Crystal record: LiMn3O2F6 (P21/c)

The starting structure is Materials Project mp-753341.

Method
VASP relaxed the atoms and the lattice in PBE+U, with PBE PAW potentials (Li_sv, O, F, Mn_pv), a 520 eV cutoff, Gaussian smearing of 0.05 eV, U = 3.9 eV on Mn d and 4×5×2 k-points along the computed cell's own vectors. r2SCAN was run once at that geometry, with no U, from the same starting spins. The spins are collinear and spin–orbit coupling is left out, so no moment has an orbital part. An atom's moment is the part within a sphere round it, so the atoms' moments needn't add up to the cell's. In a test, such moments on V to Ni lay typically 0.2 to 0.4 μB from measured ordered moments. In a test, a search of spin orders like the one below ended with antiparallel spins for three in four known antiferromagnets, and with parallel ones for seven in eight ferromagnets.

Computing times, on virtual CPUs of a shared server
Method | k-points | Work | Runs | Total CPU time
PBE+U (VASP) | 4×5×2 | 1 cell of 24 atoms, relaxed | 4 | 2.2 h
r2SCAN (VASP) | 4×5×2 | 1 cell of 24 atoms, fixed geometry | 1 | 73 min
A total includes any relaxation, mostly from another method's geometry, and further runs for band edges, spin states, other properties or references, whose cells and meshes can differ.

The PBE+U formation energy is against the pure elements, each relaxed by the same method but with no U on Mn. It includes the fitted corrections of Wang et al. (2021) that the Materials Project uses: −0.687 eV for each O, −0.462 eV for each F and −1.668 eV for each Mn. In a test on known compounds, such values lay typically 0.05 eV per atom from measured enthalpies, and over 0.18 in one case of ten. It doesn't show whether the crystal is stable against other compounds.

Results
Property | Method and value
Net spin moment of the 24-atom cell | PBE+U gives 24.00 μB, r2SCAN gives 24.00 μB
Formation energy | PBE+U gives −2.655 eV/atom
Volume | PBE+U gives 11.40 Å³ per atom

In PBE+U the state given has parallel spins, and a gap at the computed k-points. Its spins started with sizes of 5 μB on Mn. The crystal was first relaxed from a start with parallel spins, and two other patterns of signs were then tried at that geometry. The first state is the one given. The nearest other had antiparallel spins that don't cancel, with a net moment of 8.00 μB for this cell, and lay 40 meV per atom of Mn above it. An order that wasn't tried may lie lower. The relaxation kept the symmetry of the atoms and their starting spins. Any distortions of under 0.02 Å were then averaged out.

Structure
The crystal is monoclinic, P21/c (No. 14), with a = 5.597 Å, b = 4.773 Å, c = 10.286 Å, β = 95.3°. These and the sites are of the conventional cell, and the computed one has 24 atoms.

Element | Site | Position | Spin moment in PBE+U (μB) | Spin moment in r2SCAN (μB)
Li | 2a | 0, 0, 0 | 0.00 | 0.00
O | 4e | 0.5065, 0.3340, 0.1715 | −0.12 | −0.06
F | 4e | 0.2894, 0.3164, 0.4221 | 0.01 | 0.04
F | 4e | 0.2104, 0.7020, 0.0741 | 0.03 | 0.06
F | 4e | 0.0039, 0.2074, 0.1808 | 0.01 | 0.03
Mn | 2d | 1/2, 0, 1/2 | 4.00 | 3.91
Mn | 4e | 0.7349, 0.0230, 0.2494 | 3.93 | 3.82